Relaxed structures: WO2

The outermost plane of O on both faces of a (100) film of WO2 was replaced by S or Se. The film has 12 atoms in its cell. They relaxed, at the in-plane lattice that an earlier step gave it.

A (100) film of WO2, about 10 Å thick, relaxed in PBEsol (VASP):
12
Lattice="4.9659 0 0 0 2.6779 0 0 0 22.6286" pbc="T T F"
O 2.886 0 6.286
W 2.647 1.339 7.669
O 1.416 0 8.501
O 3.997 1.339 8.981
W 0.164 0 10.088
O 1.304 1.339 11.115
O 3.787 0 11.514
W 2.647 1.339 12.54
O 1.514 0 13.648
O 3.899 1.339 14.128
W 0.164 0 14.959
O 0.403 1.339 16.342

A (100) film of WO2, about 10 Å thick, with S for the outermost O, relaxed in PBEsol (VASP):
12
Lattice="4.9659 0 0 0 2.6779 0 0 0 23.0562" pbc="T T F"
S 2.851 0 6.049
W 2.654 1.339 7.872
O 1.416 0 8.745
O 4.019 1.339 9.201
W 0.163 0 10.297
O 1.311 1.339 11.324
O 3.794 0 11.733
W 2.646 1.339 12.759
O 1.536 0 13.855
O 3.899 1.339 14.312
W 0.171 0 15.184
S 0.368 1.339 17.007

A (100) film of WO2, about 10 Å thick, with Se for the outermost O, relaxed in PBEsol (VASP):
12
Lattice="4.9659 0 0 0 2.6779 0 0 0 23.0562" pbc="T T F"
Se 2.872 0 5.755
W 2.646 1.339 7.847
O 1.495 0 8.833
O 4.025 1.339 9.162
W 0.138 0 10.292
O 1.239 1.339 11.362
O 3.722 0 11.695
W 2.621 1.339 12.764
O 1.542 0 13.894
O 3.978 1.339 14.223
W 0.163 0 15.209
Se 0.389 1.339 17.301
